Relaxed structures: CaFeCoP2

Films of CaFeCoP2 with (100) faces were cut to different thicknesses. Each has the bulk's composition, and bare surfaces. The in-plane lattice was held at the bulk's, and all atoms relaxed.

The (100) surface of CaFeCoP2 (I-4m2), 3.8 Å film, relaxed in PBE (VASP) (doubtful):
10
Lattice="3.789 0 0 0 9.9739 0 0 0 14.8945" pbc="T T F"
P 1.895 3.662 6.275
Fe 0 2.642 6.489
P 1.895 6.435 6.558
Ca 1.895 9.834 6.614
Co 0 7.348 6.871
Co 1.895 2.361 8.024
P 0 1.448 8.337
Ca 0 4.847 8.281
Fe 1.895 7.629 8.405
P 0 8.649 8.619

The (100) surface of CaFeCoP2 (I-4m2), 5.7 Å film, relaxed in PBE (VASP) (doubtful):
15
Lattice="3.789 0 0 0 9.9739 0 0 0 16.7891" pbc="T T F"
Ca 1.895 9.949 6.245
P 1.895 3.354 6.386
P 1.895 6.629 6.419
Fe 0 2.439 6.639
Co 0 7.521 6.678
P 0 1.207 8.395
Co 1.895 2.314 8.395
Ca 0 4.989 8.395
Fe 1.895 7.692 8.395
P 0 8.792 8.395
Co 0 7.521 10.111
Fe 0 2.439 10.15
P 1.895 3.354 10.403
P 1.895 6.629 10.37
Ca 1.895 9.949 10.544

The (100) surface of CaFeCoP2 (I-4m2), 7.6 Å film, relaxed in PBE (VASP) (doubtful):
20
Lattice="3.789 0 0 0 9.9739 0 0 0 18.6836" pbc="T T F"
P 1.895 3.063 6.215
Ca 1.895 9.935 6.24
P 1.895 6.899 6.348
Fe 0 2.227 6.642
Co 0 7.724 6.756
Ca 0 4.985 7.819
Co 1.895 2.348 8.397
P 0 1.24 8.548
Fe 1.895 7.667 8.477
P 0 8.769 8.624
P 1.895 3.782 10.06
P 1.895 6.227 10.136
Fe 0 2.68 10.207
Co 0 7.335 10.287
Ca 1.895 9.972 10.865
Co 1.895 2.737 11.928
Fe 1.895 7.213 12.042
P 0 1.912 12.336
Ca 0 4.948 12.444
P 0 8.05 12.469
